Computed properties of C3H5F5NNb (Pna21)

C3H5F5NNb was derived from C3H5Cl5NNb (Pna21) by replacing Cl by F.

The geometry is from r2SCAN+D3(BJ) (our DFT code, 500 eV cutoff) under symmetry constraints. Values from the hybrid HSE06+D3(BJ) (our DFT code) follow a separate relaxation.

Computing times, on virtual CPUs of a shared AMD EPYC server
Method | k-points | One run
r2SCAN+D3(BJ) (our DFT code) | 2×2×3 | 2.3 min on 2 CPUs
r2SCAN+rVV10 (our DFT code) | 2×2×3 | 50 s on 2 CPUs
HISS (our DFT code) | 1×1×2 | 38 s on 2 CPUs
HSE06+D3(BJ) (our DFT code) | 2×2×2 | 70 s on 4 CPUs
One run is the wall time to compute the 60-atom cell from scratch, at fixed geometry with those k-points, plus any analysis of its bands, orbitals and charges, which differs between methods. Semilocal runs correct the energies, forces and stresses of HSE06+D3(BJ) (our DFT code) for a coarse k-mesh, and a single run's time leaves them out.

An atom moved by 1.1 Å as the cell relaxed, so its bonds may not be those that it was built with. The formation energy's elemental references include diamond-cubic C. HSE06+D3(BJ) (our DFT code): In tests on layered crystals, this functional made a layer's own lattice about 1% too small, and put the layers about 3% too close. The HSE06+D3(BJ) k-mesh is coarse, which can put its gap about 0.05 eV off.

Band gap (eV): r2SCAN+D3(BJ) gives 5.14, HSE06+D3(BJ) gives 6.36
Formation energy (eV/atom): r2SCAN+D3(BJ) gives −1.399, HSE06+D3(BJ) gives −1.323
Volume per atom (Å³): r2SCAN+D3(BJ) gives 12.79, HSE06+D3(BJ) gives 13.20
Highest TO phonon at Γ (cm⁻¹): r2SCAN+D3(BJ) gives 3168, HSE06+D3(BJ) gives 3192

In r2SCAN+D3(BJ) the gap is direct; the valence edge is mainly C p and H s; the conduction edge is mainly Nb d and F p. TASK in the program GPAW has no result, as it didn't converge within the allowed steps.

At 0 K, r2SCAN+D3(BJ) finds no imaginary vibration at the zone centre, though rVV10 in our DFT code finds a vibration that is very soft or unstable.

Orthorhombic, Pna21 (No. 33), with a = 10.989 Å, b = 9.364 Å, c = 7.457 Å
H 4a (0.0320, 0.662, 0.048), 4a (0.0919, 0.299, 0.406), 4a (0.0267, 0.496, 0.787), 4a (0.3392, 0.100, 0.278), 4a (0.4633, 0.141, 0.135)
C 4a (0.4504, 0.344, 0.398), 4a (0.4928, 0.199, 0.413), 4a (0.4378, 0.103, 0.268)
N 4a (0.4123, 0.457, 0.381)
F 4a (0.1969, 0.133, 0.617), 4a (0.1806, 0.549, 0.402), 4a (0.0254, 0.238, 0.827), 4a (0.2361, 0.842, 0.357), 4a (0.1554, 0.175, 0.114)
Nb 4a (0.1843, 0.168, 0.865)